Relaxed structures: RuNiAl2

The outermost plane of Al on both faces of a (110) film of RuNiAl2 was replaced by Si, Cu or Ge. The film has 20 atoms in its cell. They relaxed, at the in-plane lattice that an earlier step gave it.

A (110) film of RuNiAl2, about 10 Å thick, with Cu for the outermost Al, spin-polarized, relaxed in PBEsol:
20
Lattice="5.6754 0 0 0 4.2013 0 0 0 21.4296" pbc="T T F"
Ru 0 0 6.646
Cu 1.54 2.101 6.565
Cu 4.135 2.101 6.565
Ni 2.838 0 6.7
Al 1.438 0 8.642
Al 4.237 0 8.642
Ru 0 2.101 8.573
Ni 2.838 2.101 8.7
Ru 0 0 10.715
Ni 2.838 0 10.715
Al 1.415 2.101 10.715
Al 4.26 2.101 10.715
Ni 2.838 2.101 12.729
Al 1.438 0 12.788
Al 4.237 0 12.788
Ru 0 2.101 12.856
Ni 2.838 0 14.729
Ru 0 0 14.783
Cu 1.54 2.101 14.864
Cu 4.135 2.101 14.864

A (110) film of RuNiAl2, about 10 Å thick, with Ge for the outermost Al, relaxed in PBEsol:
20
Lattice="5.6754 0 0 0 4.2013 0 0 0 21.4296" pbc="T T F"
Ru 0 0 6.513
Ge 1.461 2.101 6.475
Ge 4.215 2.101 6.475
Ni 2.838 0 6.635
Al 1.419 0 8.635
Al 4.256 0 8.635
Ru 0 2.101 8.585
Ni 2.838 2.101 8.647
Ru 0 0 10.715
Ni 2.838 0 10.715
Al 1.429 2.101 10.715
Al 4.247 2.101 10.715
Al 1.419 0 12.795
Al 4.256 0 12.795
Ru 0 2.101 12.844
Ni 2.838 2.101 12.783
Ni 2.838 0 14.795
Ru 0 0 14.917
Ge 1.461 2.101 14.955
Ge 4.215 2.101 14.955
